Relaxed structures: Mg2GeSiO6

One point defect at a time was put into Mg2GeSiO6: O vacancy (site 1 of 2); O vacancy (site 2 of 2); Ge-on-Mg antisite (site 1 of 2). The perfect cell has 40 atoms. Its lattice was held, and the atoms relaxed.

A neutral O vacancy (site 1 of 2) in Mg2GeSiO6 (R3), 40-atom cell, relaxed in PBE (VASP):
39
Lattice="4.9013 -2.8298 4.5901 0 5.6595 4.5901 -4.9013 -2.8298 4.5901" pbc="T T T"
Si -0.04 0.032 2.144
O -1.475 0.148 3.257
O 0.639 -1.282 3.354
O 0.796 1.203 3.36
Mg 2.459 -1.466 4.224
Mg -2.439 -1.37 4.207
Mg 0.017 2.822 4.262
Mg -0.049 -0.006 4.933
O 1.485 -2.691 5.77
O -0.929 -1.601 5.825
O 4.029 -1.59 5.76
O -3.053 -0.011 5.835
O -0.589 4.231 5.848
O -3.377 -2.657 5.852
O -0.907 1.577 5.853
O 1.551 2.604 5.858
Si 0.013 -2.836 6.725
Si -2.444 1.387 6.754
Ge 2.375 -1.23 6.917
Si 2.506 1.466 6.857
Ge -2.454 -1.439 7.052
Ge -0.002 2.829 7.072
O 0.675 -4.119 7.893
O -1.465 -2.776 7.92
O 0.747 -1.632 7.903
O -1.799 0.116 7.922
O -3.884 1.483 7.929
O 1.019 1.472 7.921
O -1.666 2.624 7.92
O 3.268 2.651 7.93
O 3.136 0.198 8.003
Mg -0.009 -0.016 8.832
Mg 0.016 -2.828 9.534
Mg -2.455 1.421 9.574
Mg 2.463 1.386 9.63
O -0.938 -1.276 10.445
O 1.527 -0.215 10.425
O -0.619 1.388 10.424
Ge 0.032 0 11.646

A neutral O vacancy (site 2 of 2) in Mg2GeSiO6 (R3), 40-atom cell, relaxed in PBE (VASP):
39
Lattice="4.9013 -2.8298 4.5901 0 5.6595 4.5901 -4.9013 -2.8298 4.5901" pbc="T T T"
Si 0.053 0.019 2.147
O 0.659 -1.318 3.313
O -1.453 0.03 3.324
O 0.765 1.186 3.356
Mg 2.436 -1.408 4.25
Mg -0.004 2.818 4.212
Mg -2.45 -1.431 4.379
Mg -0.008 -0.021 4.952
O 1.52 -2.658 5.826
O -3.402 -2.616 5.821
O -0.902 -1.603 5.83
O 3.969 -1.612 5.841
O 1.845 -0.014 5.815
O -3.054 0.102 5.807
O -0.941 1.575 5.825
O 1.543 2.632 5.803
O -0.602 4.215 5.825
Si -2.528 1.531 6.584
Si -0.021 -2.826 6.73
Si 2.445 1.382 6.718
Ge -0.003 2.821 7.038
Ge 2.455 -1.457 7.058
Ge -2.298 -1.197 7.373
O 0.695 -4.141 7.901
O -1.4 -2.842 7.919
O 0.777 -1.616 7.911
O 3.1 0.119 7.902
O -3.861 1.46 7.862
O 0.992 1.47 7.883
O -1.674 2.474 7.913
O 3.223 2.612 7.916
Mg 0.02 -0.001 8.855
Mg 2.476 1.467 9.537
Mg 0.003 -2.868 9.554
Mg -2.512 1.488 9.651
O -0.911 -1.237 10.415
O 1.509 -0.085 10.37
O -0.634 1.394 10.408
Ge -0.031 0.022 11.661

A neutral Ge-on-Mg antisite (site 1 of 2) in Mg2GeSiO6 (R3), 40-atom cell, relaxed in PBE (VASP):
{"group": "R3", "cell": {"a": 9.803, "c": 13.77}, "sites": [["Ge", "3a", 0, 0, 0.3688], ["Ge", "3a", 0, 0, 0.8463], ["Ge", "9b", 0.0014, 0.501, 0.8457], ["Mg", "3a", 0, 0, 0.6425], ["Mg", "9b", 0.0003, 0.5005, 0.3624], ["Mg", "9b", 0.0012, 0.5002, 0.6418], ["O", "9b", 0, 0.7967, 0.4244], ["O", "9b", 0.0027, 0.3109, 0.4222], ["O", "9b", 0.0039, 0.1525, 0.2356], ["O", "9b", 0.0089, 0.6521, 0.2442], ["O", "9b", 0.0152, 0.1892, 0.5734], ["O", "9b", 0.0216, 0.856, 0.088], ["O", "9b", 0.1638, 0.1447, 0.7586], ["O", "9b", 0.1755, 0.4844, 0.5756], ["Si", "3a", 0, 0, 0.1526], ["Si", "9b", 0.1682, 0.8312, 0.4914]]}
